Crystal record: InGa3Al4O12 (R3)

InGa3Al4O12 was derived from GaAlO3 (R3c; itself made from Al2O3 by substitution) by replacing 25% of the Ga by In in an ordered pattern. Its cell repeats the parent's along one axis only, so it is a superlattice, whose gap and energy can be far from those of a well-mixed alloy.

Quantum ESPRESSO relaxed the cell in PBEsol, with PseudoDojo 0.4.1 norm-conserving PBEsol pseudopotentials, cutoffs of 80 Ry for the orbitals and 320 Ry for the density, and Gaussian smearing of 0.02 eV. That geometry also served for the hybrid HSE06@PBE (GPAW). A copy was also relaxed with the machine-learned potential MACE-MPA-0.

Computing times, on virtual CPUs of a shared server
Method | k-points | One run
PBEsol (Quantum ESPRESSO) | 4×4×4 | 4.1 min on 4 CPUs
HSE06@PBE (GPAW) | 2×2×2 | not given
MACE-MPA-0 | n/a | 1.1 s on 1 CPU
One run is the wall time to compute the 20-atom cell from scratch, at fixed geometry with those k-points, plus any analysis of its bands, orbitals and charges, which differs between methods.

Trigonal, R3 (No. 146, hexagonal axes), with a = 4.950 Å, c = 26.529 Å
O 9b (0.0172, 0.3725, 0.2928), 9b (0.0212, 0.3196, 0.1286), 9b (0.3532, 0.3141, 0.2104), 9b (0.0188, 0.6140, 0.0422)
Al 3a (0, 0, 0.1759), 3a (0, 0, 0.6732), 3a (0, 0, 0.4268), 3a (0, 0, 0.9248)
In 3a (0, 0, 0.0661)
Ga 3a (0, 0, 0.5696), 3a (0, 0, 0.3204), 3a (0, 0, 0.8214)

Band gap (eV): PBEsol gives 3.45, HSE06@PBE gives 5.19
Formation energy (eV/atom): PBEsol gives −2.456, MACE-MPA-0 gives −2.515
Volume per atom (Å³): PBEsol gives 9.38, MACE-MPA-0 gives 9.65
Bulk modulus (GPa): MACE-MPA-0 gives 205

In PBEsol the gap is nearly direct in this ordered cell; the valence edge is mainly O p.

At 0 K, MACE-MPA-0 finds no imaginary vibration in a supercell of 80 atoms.